Relaxed structures: NbMo2TaS8

One point defect at a time was put into NbMo2TaS8: S-on-Mo antisite; Ta-on-Mo antisite; H interstitial. The perfect cell has 36 atoms. Its lattice was held, and the atoms relaxed.

A neutral S-on-Mo antisite in NbMo2TaS8 (P-6m2), 36-atom cell, relaxed in PBE+D3(BJ) (VASP):
36
Lattice="4.8386 -2.7936 0 0 5.5871 0 0 0 23.9785" pbc="T T T"
Nb 1.613 0.919 0.031
Nb 0.001 3.712 0.038
Nb 3.226 3.712 0.038
S 0.003 1.851 1.629
S 3.223 1.851 1.629
S 1.613 4.647 1.625
S 3.341 -1.792 4.427
S 4.725 1.001 4.427
S 1.613 1.06 4.412
Mo 0.059 1.925 5.969
Mo 3.168 1.925 5.969
S 1.613 3.981 5.973
S 3.337 -1.79 7.512
S 4.728 1.003 7.512
S 1.613 1.064 7.532
S 1.613 -0.928 10.35
S 0.003 1.863 10.347
S 3.224 1.863 10.347
Ta 3.226 -1.862 11.939
Ta 1.613 0.932 11.944
Ta 0.001 3.725 11.939
S 0 1.863 13.533
S 3.226 1.863 13.533
S 1.613 4.654 13.534
S 3.227 -1.855 16.451
S 1.613 0.939 16.451
S 0 3.732 16.451
Mo 1.613 -0.924 17.991
Mo 0.001 1.87 17.99
Mo 3.226 1.87 17.99
S 3.227 -1.855 19.529
S 1.613 0.939 19.529
S 0 3.732 19.529
S 0 1.851 22.423
S 3.226 1.851 22.423
S 1.613 4.641 22.421

A neutral Ta-on-Mo antisite in NbMo2TaS8 (P-6m2), 36-atom cell, relaxed in PBE+D3(BJ) (VASP):
{"group": "P31m", "cell": {"a": 5.587, "c": 23.978}, "sites": [["Mo", "1a", 0, 0, 0.7506], ["Mo", "2b", "1/3", "2/3", 0.2494], ["Mo", "2b", "1/3", "2/3", 0.7506], ["Nb", "3c", 0, 0.3333, 0.0001], ["S", "1a", 0, 0, 0.0663], ["S", "1a", 0, 0, 0.4336], ["S", "1a", 0, 0, 0.5663], ["S", "1a", 0, 0, 0.9337], ["S", "2b", "1/3", "2/3", 0.0664], ["S", "2b", "1/3", "2/3", 0.4335], ["S", "2b", "1/3", "2/3", 0.5663], ["S", "2b", "1/3", "2/3", 0.9337], ["S", "3c", 0, 0.3334, 0.6864], ["S", "3c", 0, 0.3334, 0.8147], ["S", "3c", 0, 0.3393, 0.3141], ["S", "3c", 0, 0.3393, 0.1849], ["Ta", "1a", 0, 0, 0.2495], ["Ta", "3c", 0, 0.3333, 0.4999]]}

A neutral H interstitial in NbMo2TaS8 (P-6m2), 36-atom cell, relaxed in PBE+D3(BJ) (VASP):
{"group": "P-62m", "cell": {"a": 5.587, "c": 23.978}, "sites": [["H", "1b", 0, 0, 0.5], ["Mo", "6i", 0, 0.3334, 0.2491], ["Nb", "3f", 0, 0.6667, 0], ["S", "6i", 0, 0.3333, 0.0663], ["S", "6i", 0, 0.3389, 0.4329], ["S", "6i", 0, 0.6667, 0.185], ["S", "6i", 0, 0.6669, 0.3132], ["Ta", "3g", 0, 0.6695, 0.5]]}
